Relaxed structures: Sn3Ge2SiN8

In Sn3Ge2SiN8, every Sn atom was replaced by Ti, Zr or Hf. Each began in the structure of Sn3Ge2SiN8, and the atoms and the lattice relaxed within its symmetry.

Ti3Ge2SiN8 (R3m), relaxed in PBEsol (Quantum ESPRESSO):
{"group": "R3m", "cell": {"a": 5.82, "c": 14.388}, "sites": [["Ge", "3a", 0, 0, 0.125], ["Ge", "3a", 0, 0, 0.4994], ["N", "3a", 0, 0, 0.3699], ["N", "3a", 0, 0, 0.8762], ["N", "9b", 0, 0.5, 0.3746], ["N", "9b", 0.0183, 0.5092, 0.8751], ["Si", "3a", 0, 0, 0.7521], ["Ti", "9b", 0.0009, 0.5004, 0.626]]}

Zr3Ge2SiN8 (R3m), unstable to distortion according to a learned potential, relaxed in PBEsol (Quantum ESPRESSO):
{"group": "R3m", "cell": {"a": 6.165, "c": 14.753}, "sites": [["Ge", "3a", 0, 0, 0.1289], ["Ge", "3a", 0, 0, 0.4992], ["N", "3a", 0, 0, 0.3739], ["N", "3a", 0, 0, 0.8743], ["N", "9b", 0.0183, 0.5091, 0.3744], ["N", "9b", 0.0184, 0.5092, 0.8702], ["Si", "3a", 0, 0, 0.7537], ["Zr", "9b", 0.0032, 0.5016, 0.6287]]}

Hf3Ge2SiN8 (R3m), unstable to distortion according to a learned potential, relaxed in PBEsol (Quantum ESPRESSO):
{"group": "R3m", "cell": {"a": 6.117, "c": 14.708}, "sites": [["Ge", "3a", 0, 0, 0.1277], ["Ge", "3a", 0, 0, 0.4989], ["Hf", "9b", 0.0024, 0.5012, 0.6277], ["N", "3a", 0, 0, 0.3731], ["N", "3a", 0, 0, 0.8747], ["N", "9b", 0.0132, 0.5066, 0.3751], ["N", "9b", 0.0174, 0.5087, 0.8713], ["Si", "3a", 0, 0, 0.7535]]}

Ti3Ge2SiN8 (R3m), held on the lattice of Sn3Ge2SiN8, relaxed in r2SCAN (VASP):
{"group": "R3m", "cell": {"a": 6.063, "c": 14.817}, "sites": [["Ge", "3a", 0, 0, 0.1269], ["Ge", "3a", 0, 0, 0.4992], ["N", "3a", 0, 0, 0.3693], ["N", "3a", 0, 0, 0.8763], ["N", "9b", 0.0012, 0.5006, 0.3734], ["N", "9b", 0.021, 0.5105, 0.8755], ["Si", "3a", 0, 0, 0.7518], ["Ti", "9b", 0.0014, 0.5007, 0.6266]]}

Ti3Ge2SiN8 (R3m), held on the lattice of Sn3Ge2SiN8, relaxed in PBEsol (Quantum ESPRESSO):
{"group": "R3m", "cell": {"a": 6.063, "c": 14.827}, "sites": [["Ge", "3a", 0, 0, 0.1275], ["Ge", "3a", 0, 0, 0.4995], ["N", "3a", 0, 0, 0.3694], ["N", "3a", 0, 0, 0.8765], ["N", "9b", 0.0021, 0.501, 0.3723], ["N", "9b", 0.0219, 0.5109, 0.8758], ["Si", "3a", 0, 0, 0.7515], ["Ti", "9b", 0.0018, 0.5009, 0.6271]]}
